Computed properties of C8H7SbTe2 (P21)

C8H7SbTe2 was built from C8H7NO2 (P21) by replacing N by Sb, then replacing O by Te.

r2SCAN+D3(BJ): meta-GGA DFT (our DFT code), gave the structure
HSEsol: hybrid DFT (VASP), at the r2SCAN+D3(BJ) geometry

Computing times, on virtual CPUs of a shared AMD EPYC server
Method | k-points | One run
r2SCAN+D3(BJ) (our DFT code) | 7×4×3 | 3.7 min on 2 CPUs
r2SCAN+D3(BJ) (VASP) | 7×4×3 | not given
r2SCAN+rVV10 (our DFT code) | 7×4×3 | 1.8 min on 2 CPUs
HSEsol (VASP) | 4×2×2 | not given
One run is the wall time to compute the 36-atom cell from scratch, at fixed geometry with those k-points, plus any analysis of its bands, orbitals and charges, which differs between methods.

An atom moved by 2.0 Å as the cell relaxed, so its bonds may not be those that it was built with. The cell's proportions changed by 75% as it relaxed. A machine-learned potential finds that this structure, once disturbed, distorts and gains at least 8 meV per atom. Spin-orbit coupling is left out of the properties listed below, though the crystal holds Sb and Te. The formation energy's elemental references include diamond-cubic C. HSEsol is HSE06's screened hybrid on PBEsol in place of PBE.

The crystal is monoclinic, P21 (No. 4), with a = 3.784 Å, b = 11.315 Å, c = 11.868 Å, β = 97.1°. Its sites are H 2a (0.114, 0.0132, 0.4107), 2a (0.119, 0.4249, 0.0285), 2a (0.725, 0.4535, 0.3093), 2a (0.130, 0.7838, 0.5652), 2a (0.205, 0.0620, 0.2024), 2a (0.064, 0.2305, 0.0779), 2a (0.444, 0.4189, 0.7739); C 2a (0.296, 0.4485, 0.1042), 2a (0.386, 0.3550, 0.1831), 2a (0.611, 0.3677, 0.2864), 2a (0.691, 0.2717, 0.3568), 2a (0.553, 0.1594, 0.3278), 2a (0.327, 0.1466, 0.2264), 2a (0.245, 0.2420, 0.1554), 2a (0.416, 0.3749, 0.6915); Sb 2a (0.668, 0.0107, 0.4407); Te 2a (0.444, 0.6177, 0.1142), 2a (0.090, 0.7620, 0.3035).

Property | Method and value
Band gap (eV) | r2SCAN+D3(BJ) gives 0.73, HSEsol gives 1.05
Formation energy (eV/atom) | r2SCAN+D3(BJ) gives 0.249
Volume per atom (Å³) | r2SCAN+D3(BJ) gives 14.01

In r2SCAN+D3(BJ) the gap is indirect; the valence edge is mainly C p and Te p; the conduction edge is mainly C p and Te p. The hybrid HSE06+D3 in the program VASP has no result, as its relaxation didn't settle in 28 steps.

In r2SCAN+D3(BJ) it is unstable against its elements.